Relaxed structures: GeSi2

One point defect at a time was put into GeSi2: Ge-on-Si antisite (site 2 of 8); Si vacancy (site 3 of 8). The perfect cell has 24 atoms. Its lattice was held, and the atoms relaxed.

A neutral Ge-on-Si antisite (site 2 of 8) in GeSi2 (Cm), 24-atom cell, relaxed in PBEsol (GPAW):
24
Lattice="3.9056 -6.75 -0.0028 3.9061 6.7497 0.0035 -1.9539 -3.3696 9.5526" pbc="T T T"
Si 3.909 -4.499 0.752
Ge 1.953 -1.124 0.758
Ge 5.859 -1.129 0.753
Si 3.903 2.252 0.773
Ge 3.905 -2.278 1.6
Ge 1.948 1.153 1.601
Ge 5.864 1.152 1.591
Ge 3.906 4.478 1.612
Si 1.977 -5.632 3.994
Si 3.906 -2.254 3.988
Si 0 -2.224 4
Si 1.928 1.118 4.002
Ge 1.952 -3.369 4.797
Ge 5.859 -3.369 4.797
Si 0 0 4.786
Ge 3.905 -0.001 4.787
Si 1.953 -3.365 7.198
Si 5.857 -3.366 7.196
Si 0 -0.002 7.156
Si 3.904 -0.003 7.196
Si -0.001 -4.497 7.921
Si 3.905 -4.503 7.914
Si 1.956 -7.866 7.95
Si 1.947 -1.116 7.965

A neutral Si vacancy (site 3 of 8) in GeSi2 (Cm), 24-atom cell, relaxed in PBEsol (GPAW):
23
Lattice="3.9056 -6.75 -0.0028 3.9061 6.7497 0.0035 -1.9539 -3.3696 9.5526" pbc="T T T"
Si 3.927 -4.469 0.776
Ge 5.906 -1.151 0.771
Ge 1.894 -1.111 0.779
Ge 2.087 1.254 1.508
Ge 3.909 4.146 1.458
Ge 3.888 -2.23 1.593
Ge 5.852 1.18 1.601
Si -0.004 -2.269 3.905
Si 1.955 -5.64 4.047
Si 3.904 -2.213 4.002
Si 1.967 1.123 3.96
Si 0.03 -0.034 4.733
Ge 5.859 -3.364 4.793
Ge 1.943 -3.337 4.824
Si 3.882 0.005 4.81
Si 5.851 -3.355 7.202
Si 0 -0.009 7.174
Si 3.866 0.003 7.214
Si 1.938 -3.316 7.269
Si -0.01 -4.488 7.934
Si 3.891 -4.493 7.916
Si 1.934 -7.85 7.957
Si 1.919 -1.078 8.093
